Relaxed structures: BaP3

In BaP3, a fraction x of the P atoms was replaced by As. Every composition used one cell of 16 atoms with 12 of these sites, and the atoms and the lattice relaxed.

BaP3 (P21/c), relaxed in HSE06 (our DFT code):
{"group": "P2_1/c", "cell": {"a": 6.527, "b": 7.832, "c": 8.178, "beta": 105.11}, "sites": [["Ba", "4e", 0.1868, 0.1102, 0.3049], ["P", "4e", 0.2009, 0.726, 0.543], ["P", "4e", 0.3137, 0.5433, 0.1866], ["P", "4e", 0.4642, 0.6303, 0.4461]]}

BaP3 (P21/c), relaxed in rev-vdW-DF2 (CP2K):
{"group": "P2_1/c", "cell": {"a": 6.576, "b": 7.79, "c": 8.295, "beta": 105.27}, "sites": [["Ba", "4e", 0.1881, 0.1086, 0.3023], ["P", "4e", 0.1948, 0.7279, 0.5408], ["P", "4e", 0.3116, 0.5396, 0.1878], ["P", "4e", 0.4637, 0.6331, 0.4465]]}

Ba4AsP11 (P1), relaxed in PBEsol (our DFT code):
16
Lattice="6.4397 -0.0308 -0.0073 -0.0363 7.713 0.021 -2.0902 0.0315 7.889" pbc="T T T"
P 1.14 5.936 0.341
P 3.323 1.006 0.466
P 1.61 4.13 1.465
Ba 4.8 4.678 1.498
Ba 0.566 0.877 2.391
P 3.772 0.262 2.492
P 2.13 4.852 3.484
P 4.227 2.065 3.634
As 0.072 5.624 4.256
P 2.289 2.824 4.374
Ba 3.697 6.864 5.525
P 0.523 7.524 5.473
Ba -0.489 2.989 6.366
P 2.714 3.57 6.408
P 0.972 6.726 7.471
P 3.16 1.784 7.578

Ba4AsP11 (P1), relaxed in r2SCAN (our DFT code):
16
Lattice="6.5569 -0.0283 -0.0101 -0.0332 7.8729 0.021 -2.1316 0.0308 7.9862" pbc="T T T"
P 1.184 6.083 0.372
P 3.408 1.014 0.459
P 1.631 4.269 1.488
Ba 4.88 4.774 1.511
Ba 0.589 0.888 2.43
P 3.854 0.33 2.51
P 2.134 4.936 3.534
P 4.286 2.137 3.648
As 0.084 5.718 4.335
P 2.356 2.902 4.417
P 0.519 7.619 5.549
Ba 3.754 7.01 5.58
Ba -0.486 3.048 6.447
P 2.778 3.591 6.477
P 3.198 1.801 7.644
P 0.968 6.884 7.574

Ba4As5P7 (P1), relaxed in PBEsol (our DFT code):
16
Lattice="6.5133 0.0032 -0.0203 0.0038 7.7976 0.0158 -2.1291 0.0152 8.0986" pbc="T T T"
As 1.131 6.023 0.333
As 3.428 1.047 0.426
P 1.588 4.127 1.567
Ba 4.798 4.778 1.581
Ba 0.577 0.862 2.487
P 3.825 0.208 2.556
P 2.135 4.901 3.56
As 4.295 2.12 3.759
As 0.083 5.693 4.338
P 2.215 2.89 4.468
Ba 3.771 7.002 5.612
P 0.554 7.567 5.603
Ba -0.48 3.066 6.547
As 2.763 3.705 6.592
P 1.055 6.731 7.565
P 3.366 1.806 7.761

Ba4As5P7 (P1), relaxed in r2SCAN (our DFT code):
16
Lattice="6.6287 0.0036 -0.0205 0.0043 7.9767 0.0169 -2.1668 0.0163 8.1868" pbc="T T T"
As 3.494 1.053 0.421
As 1.171 6.179 0.358
P 1.615 4.279 1.583
Ba 4.882 4.893 1.596
Ba 0.605 0.877 2.525
P 3.911 0.279 2.574
P 2.138 4.996 3.605
As 4.365 2.192 3.767
As 0.098 5.796 4.42
P 2.296 2.977 4.508
Ba 3.83 7.164 5.665
P 0.558 7.676 5.669
Ba -0.485 3.142 6.629
As 2.82 3.735 6.661
P 1.049 6.912 7.667
P 3.383 1.825 7.818

Ba4As5P7 (P1), relaxed in rev-vdW-DF2 (CP2K):
16
Lattice="6.6662 0.0038 -0.0402 0.0045 7.8969 0.0146 -2.2029 0.0135 8.3075" pbc="T T T"
As 1.134 6.114 0.346
As 3.526 1.074 0.411
P 1.602 4.196 1.624
Ba 4.889 4.818 1.612
Ba 0.599 0.842 2.539
P 3.924 0.232 2.586
P 2.159 4.962 3.652
As 4.409 2.165 3.829
As 0.058 5.745 4.458
P 2.275 2.921 4.553
Ba 3.826 7.122 5.738
P 0.535 7.64 5.769
Ba -0.497 3.137 6.708
As 2.826 3.731 6.734
P 1.036 6.811 7.766
P 3.441 1.801 7.929

Ba4As9P3 (P1), relaxed in PBEsol (our DFT code):
16
Lattice="6.5651 -0.0083 -0.0045 -0.0098 7.8262 -0.0096 -2.1255 -0.0075 8.328" pbc="T T T"
As 1.154 6.048 0.249
P 3.3 1.005 0.44
As 1.704 4.053 1.511
Ba 4.948 4.764 1.573
As 3.861 0.136 2.546
Ba 0.627 0.846 2.547
As 2.156 4.957 3.737
As 4.378 2.127 3.838
As -0.049 5.704 4.467
P 2.3 2.799 4.64
Ba 3.82 7.029 5.837
As 0.569 7.668 5.751
Ba -0.473 3.057 6.68
As 2.773 3.712 6.723
P 1.103 6.803 7.862
As 3.267 1.776 8.11

Ba4As9P3 (P1), relaxed in r2SCAN (our DFT code):
16
Lattice="6.6832 -0.0146 -0.0068 -0.0172 8.0082 -0.0099 -2.1665 -0.0059 8.4172" pbc="T T T"
As 1.167 6.226 0.289
P 3.408 1.004 0.445
As 1.686 4.218 1.526
Ba 4.996 4.867 1.583
As 3.937 0.199 2.581
Ba 0.645 0.872 2.578
As 2.165 5.046 3.774
As 4.438 2.195 3.858
As -0.02 5.81 4.546
P 2.372 2.893 4.678
As 0.558 7.788 5.812
Ba 3.869 7.174 5.879
Ba -0.458 3.121 6.76
As 2.846 3.73 6.796
P 1.067 6.983 7.953
As 3.321 1.776 8.147

BaAs3 (P21/c), relaxed in HSE06 (our DFT code):
{"group": "P2_1/c", "cell": {"a": 6.746, "b": 8.096, "c": 8.822, "beta": 104.9}, "sites": [["As", "4e", 0.1732, 0.7283, 0.5349], ["As", "4e", 0.3104, 0.5289, 0.1864], ["As", "4e", 0.469, 0.6398, 0.4463], ["Ba", "4e", 0.1862, 0.0946, 0.3028]]}

BaAs3 (P21/c), relaxed in rev-vdW-DF2 (CP2K):
{"group": "P2_1/c", "cell": {"a": 6.797, "b": 7.904, "c": 9.078, "beta": 104.61}, "sites": [["As", "4e", 0.1606, 0.7341, 0.5331], ["As", "4e", 0.3088, 0.5191, 0.1926], ["As", "4e", 0.4663, 0.6476, 0.4474], ["Ba", "4e", 0.188, 0.0905, 0.2964]]}
